Relaxed structures: Ti2NbNi

In Ti2NbNi, every Nb atom was replaced by V, Zr or Hf. Each began in the structure of Ti2NbNi, and the atoms and the lattice relaxed within its symmetry.

Ti2NbNi (P4/mmm), relaxed in vdW-DF-cx (VASP):
{"group": "P4/mmm", "cell": {"a": 3.101, "c": 6.258}, "sites": [["Nb", "1c", 0.5, 0.5, 0], ["Ni", "1d", 0.5, 0.5, 0.5], ["Ti", "2g", 0, 0, 0.2664]]}

Ti2NbNi (P4/mmm), relaxed in r2SCAN (our DFT code):
{"group": "P4/mmm", "cell": {"a": 3.1, "c": 6.377}, "sites": [["Nb", "1c", 0.5, 0.5, 0], ["Ni", "1d", 0.5, 0.5, 0.5], ["Ti", "2g", 0, 0, 0.2686]]}

Ti2NbNi (P4/mmm), relaxed in mBEEF (VASP):
{"group": "P4/mmm", "cell": {"a": 3.102, "c": 6.278}, "sites": [["Nb", "1c", 0.5, 0.5, 0], ["Ni", "1d", 0.5, 0.5, 0.5], ["Ti", "2g", 0, 0, 0.2656]]}

Ti2NbNi (P4/mmm), relaxed in HISS (our DFT code) (doubtful: it relaxed to a cell whose proportions differ from the given one's by over 8%):
{"group": "P4/mmm", "cell": {"a": 3.025, "c": 6.705}, "sites": [["Nb", "1c", 0.5, 0.5, 0], ["Ni", "1d", 0.5, 0.5, 0.5], ["Ti", "2g", 0, 0, 0.2775]]}

Ti2NbNi (P4/mmm), relaxed in HSE06 (our DFT code):
{"group": "P4/mmm", "cell": {"a": 3.048, "c": 6.62}, "sites": [["Nb", "1c", 0.5, 0.5, 0], ["Ni", "1d", 0.5, 0.5, 0.5], ["Ti", "2g", 0, 0, 0.2747]]}

Ti2VNi (P4/mmm), relaxed in PBEsol (our DFT code):
{"group": "P4/mmm", "cell": {"a": 3.004, "c": 6.096}, "sites": [["Ni", "1d", 0.5, 0.5, 0.5], ["Ti", "2g", 0, 0, 0.2532], ["V", "1c", 0.5, 0.5, 0]]}

Ti2VNi (P4/mmm), relaxed in vdW-DF-cx (VASP):
{"group": "P4/mmm", "cell": {"a": 3.007, "c": 6.112}, "sites": [["Ni", "1d", 0.5, 0.5, 0.5], ["Ti", "2g", 0, 0, 0.2528], ["V", "1c", 0.5, 0.5, 0]]}

Ti2VNi (P4/mmm), relaxed in mBEEF (VASP):
{"group": "P4/mmm", "cell": {"a": 3.01, "c": 6.187}, "sites": [["Ni", "1d", 0.5, 0.5, 0.5], ["Ti", "2g", 0, 0, 0.2543], ["V", "1c", 0.5, 0.5, 0]]}

Ti2VNi (P4/mmm), relaxed in HISS (our DFT code):
{"group": "P4/mmm", "cell": {"a": 2.986, "c": 6.249}, "sites": [["Ni", "1d", 0.5, 0.5, 0.5], ["Ti", "2g", 0, 0, 0.2541], ["V", "1c", 0.5, 0.5, 0]]}

Ti2VNi (P4/mmm), relaxed in HSE06 (our DFT code):
{"group": "P4/mmm", "cell": {"a": 3.009, "c": 6.194}, "sites": [["Ni", "1d", 0.5, 0.5, 0.5], ["Ti", "2g", 0, 0, 0.2505], ["V", "1c", 0.5, 0.5, 0]]}

Ti2ZrNi (P4/mmm), relaxed in PBEsol (our DFT code):
{"group": "P4/mmm", "cell": {"a": 3.035, "c": 6.97}, "sites": [["Ni", "1d", 0.5, 0.5, 0.5], ["Ti", "2g", 0, 0, 0.2915], ["Zr", "1c", 0.5, 0.5, 0]]}

Ti2ZrNi (P4/mmm), relaxed in vdW-DF-cx (VASP):
{"group": "P4/mmm", "cell": {"a": 3.04, "c": 6.981}, "sites": [["Ni", "1d", 0.5, 0.5, 0.5], ["Ti", "2g", 0, 0, 0.2911], ["Zr", "1c", 0.5, 0.5, 0]]}

Ti2ZrNi (P4/mmm), relaxed in mBEEF (VASP):
{"group": "P4/mmm", "cell": {"a": 3.046, "c": 7.067}, "sites": [["Ni", "1d", 0.5, 0.5, 0.5], ["Ti", "2g", 0, 0, 0.2926], ["Zr", "1c", 0.5, 0.5, 0]]}

Ti2ZrNi (P4/mmm), relaxed in HISS (our DFT code):
{"group": "P4/mmm", "cell": {"a": 3.052, "c": 7.083}, "sites": [["Ni", "1d", 0.5, 0.5, 0.5], ["Ti", "2g", 0, 0, 0.2932], ["Zr", "1c", 0.5, 0.5, 0]]}

Ti2ZrNi (P4/mmm), relaxed in HSE06 (our DFT code):
{"group": "P4/mmm", "cell": {"a": 3.059, "c": 7.057}, "sites": [["Ni", "1d", 0.5, 0.5, 0.5], ["Ti", "2g", 0, 0, 0.2925], ["Zr", "1c", 0.5, 0.5, 0]]}

Ti2HfNi (P4/mmm), relaxed in vdW-DF-cx (VASP):
{"group": "P4/mmm", "cell": {"a": 3.027, "c": 6.956}, "sites": [["Hf", "1c", 0.5, 0.5, 0], ["Ni", "1d", 0.5, 0.5, 0.5], ["Ti", "2g", 0, 0, 0.2878]]}

Ti2HfNi (P4/mmm), relaxed in r2SCAN (our DFT code):
{"group": "P4/mmm", "cell": {"a": 3.046, "c": 7.04}, "sites": [["Hf", "1c", 0.5, 0.5, 0], ["Ni", "1d", 0.5, 0.5, 0.5], ["Ti", "2g", 0, 0, 0.2897]]}

Ti2HfNi (P4/mmm), relaxed in mBEEF (VASP):
{"group": "P4/mmm", "cell": {"a": 3.023, "c": 7.018}, "sites": [["Hf", "1c", 0.5, 0.5, 0], ["Ni", "1d", 0.5, 0.5, 0.5], ["Ti", "2g", 0, 0, 0.288]]}

Ti2HfNi (P4/mmm), relaxed in HISS (our DFT code):
{"group": "P4/mmm", "cell": {"a": 3.037, "c": 7.093}, "sites": [["Hf", "1c", 0.5, 0.5, 0], ["Ni", "1d", 0.5, 0.5, 0.5], ["Ti", "2g", 0, 0, 0.291]]}

Ti2HfNi (P4/mmm), relaxed in HSE06 (our DFT code):
{"group": "P4/mmm", "cell": {"a": 3.046, "c": 7.073}, "sites": [["Hf", "1c", 0.5, 0.5, 0], ["Ni", "1d", 0.5, 0.5, 0.5], ["Ti", "2g", 0, 0, 0.2905]]}

Ti2ZrNi (P4/mmm), held on the lattice of Ti2NbNi, relaxed in PBEsol (our DFT code):
{"group": "P4/mmm", "cell": {"a": 3.092, "c": 6.236}, "sites": [["Ni", "1d", 0.5, 0.5, 0.5], ["Ti", "2g", 0, 0, 0.2837], ["Zr", "1c", 0.5, 0.5, 0]]}

Ti2ZrNi (P4/mmm), held on the lattice of Ti2NbNi, relaxed in vdW-DF-cx (VASP):
{"group": "P4/mmm", "cell": {"a": 3.101, "c": 6.257}, "sites": [["Ni", "1d", 0.5, 0.5, 0.5], ["Ti", "2g", 0, 0, 0.2839], ["Zr", "1c", 0.5, 0.5, 0]]}

Ti2ZrNi (P4/mmm), held on the lattice of Ti2NbNi, relaxed in r2SCAN (our DFT code):
{"group": "P4/mmm", "cell": {"a": 3.099, "c": 6.381}, "sites": [["Ni", "1d", 0.5, 0.5, 0.5], ["Ti", "2g", 0, 0, 0.2869], ["Zr", "1c", 0.5, 0.5, 0]]}

Ti2ZrNi (P4/mmm), held on the lattice of Ti2NbNi, relaxed in mBEEF (VASP):
{"group": "P4/mmm", "cell": {"a": 3.102, "c": 6.278}, "sites": [["Ni", "1d", 0.5, 0.5, 0.5], ["Ti", "2g", 0, 0, 0.2856], ["Zr", "1c", 0.5, 0.5, 0]]}

Ti2ZrNi (P4/mmm), held on the lattice of Ti2NbNi, relaxed in HISS (our DFT code) (doubtful: it relaxed to a cell whose proportions differ from the given one's by over 8%):
{"group": "P4/mmm", "cell": {"a": 3.027, "c": 6.699}, "sites": [["Ni", "1d", 0.5, 0.5, 0.5], ["Ti", "2g", 0, 0, 0.2902], ["Zr", "1c", 0.5, 0.5, 0]]}

Ti2ZrNi (P4/mmm), held on the lattice of Ti2NbNi, relaxed in HSE06 (our DFT code):
{"group": "P4/mmm", "cell": {"a": 3.046, "c": 6.631}, "sites": [["Ni", "1d", 0.5, 0.5, 0.5], ["Ti", "2g", 0, 0, 0.2889], ["Zr", "1c", 0.5, 0.5, 0]]}
